Relaxed structures: Ru

Films of Ru with (11-20) faces were cut to different thicknesses. Each has the bulk's composition, and bare surfaces. The in-plane lattice was held at the bulk's, and all atoms relaxed.

The (11-20) surface of Ru (P63/mmc), 5.4 Å film, relaxed in PBE (VASP):
8
Lattice="4.295 0 0 0 4.7104 0 0 0 17.0793" pbc="T T F"
Ru 3.221 0.662 6.632
Ru 1.074 4.049 6.632
Ru 1.074 1.656 7.853
Ru 3.221 3.055 7.853
Ru 3.221 0.7 9.226
Ru 1.074 4.011 9.226
Ru 1.074 1.693 10.448
Ru 3.221 3.017 10.448

The (11-20) surface of Ru (P63/mmc), 6.8 Å film, relaxed in PBE (VASP):
10
Lattice="4.295 0 0 0 4.7104 0 0 0 18.4391" pbc="T T F"
Ru 3.221 0.714 6.617
Ru 1.074 3.996 6.617
Ru 1.074 1.643 7.85
Ru 3.221 3.067 7.85
Ru 3.221 0.752 9.22
Ru 1.074 3.958 9.22
Ru 1.074 1.643 10.589
Ru 3.221 3.067 10.589
Ru 3.221 0.714 11.823
Ru 1.074 3.996 11.823

The (11-20) surface of Ru (P63/mmc), 8.2 Å film, relaxed in PBE (VASP):
12
Lattice="4.295 0 0 0 4.7104 0 0 0 19.7989" pbc="T T F"
Ru 3.221 0.743 6.595
Ru 1.074 3.968 6.595
Ru 1.074 1.627 7.859
Ru 3.221 3.083 7.859
Ru 3.221 0.771 9.195
Ru 1.074 3.939 9.195
Ru 1.074 1.584 10.604
Ru 3.221 3.126 10.604
Ru 3.221 0.728 11.94
Ru 1.074 3.983 11.94
Ru 1.074 1.613 13.204
Ru 3.221 3.098 13.204

The (11-20) surface of Ru (P63/mmc), 9.5 Å film, relaxed in PBE (VASP):
14
Lattice="4.295 0 0 0 4.7104 0 0 0 21.1586" pbc="T T F"
Ru 3.221 0.75 6.593
Ru 1.074 3.96 6.593
Ru 1.074 1.615 7.861
Ru 3.221 3.096 7.861
Ru 3.221 0.774 9.201
Ru 1.074 3.937 9.201
Ru 1.074 1.57 10.579
Ru 3.221 3.14 10.579
Ru 3.221 0.774 11.958
Ru 1.074 3.937 11.958
Ru 1.074 1.615 13.298
Ru 3.221 3.096 13.298
Ru 3.221 0.75 14.565
Ru 1.074 3.96 14.565
